Relaxed structures: Co2PtNi2

In Co2PtNi2, every Pt atom was replaced by Al or Pd. Each began in the structure of Co2PtNi2, and the atoms and the lattice relaxed within its symmetry.

Co2PtNi2 (C2/m), spin-polarized, relaxed in r2SCAN:
{"group": "C2/m", "cell": {"a": 7.897, "b": 3.645, "c": 5.587, "beta": 133.11}, "sites": [["Co", "4i", 0.1934, 0, 0.5961], ["Ni", "4i", 0.096, 0.5, 0.7904], ["Pt", "2a", 0, 0, 0]]}

Co2PtNi2 (C2/m), spin-polarized, relaxed in HSE06:
{"group": "C2/m", "cell": {"a": 7.94, "b": 3.836, "c": 5.626, "beta": 132.07}, "sites": [["Co", "4i", 0.2063, 0, 0.6118], ["Ni", "4i", 0.0964, 0.5, 0.7927], ["Pt", "2a", 0, 0, 0]]}

Co2PdNi2 (C2/m), spin-polarized, relaxed in PBEsol:
{"group": "C2/m", "cell": {"a": 7.916, "b": 3.565, "c": 5.613, "beta": 134.3}, "sites": [["Co", "4i", 0.1921, 0, 0.596], ["Ni", "4i", 0.0926, 0.5, 0.787], ["Pd", "2a", 0, 0, 0]]}

Co2PdNi2 (C2/m), spin-polarized, relaxed in r2SCAN:
{"group": "C2/m", "cell": {"a": 7.833, "b": 3.651, "c": 5.533, "beta": 132.68}, "sites": [["Co", "4i", 0.1949, 0, 0.6013], ["Ni", "4i", 0.0936, 0.5, 0.7883], ["Pd", "2a", 0, 0, 0]]}

Co2PdNi2 (C2/m), spin-polarized, relaxed in HSE06:
{"group": "C2/m", "cell": {"a": 7.97, "b": 3.778, "c": 5.688, "beta": 132.5}, "sites": [["Co", "4i", 0.1989, 0, 0.6101], ["Ni", "4i", 0.0871, 0.5, 0.7724], ["Pd", "2a", 0, 0, 0]]}
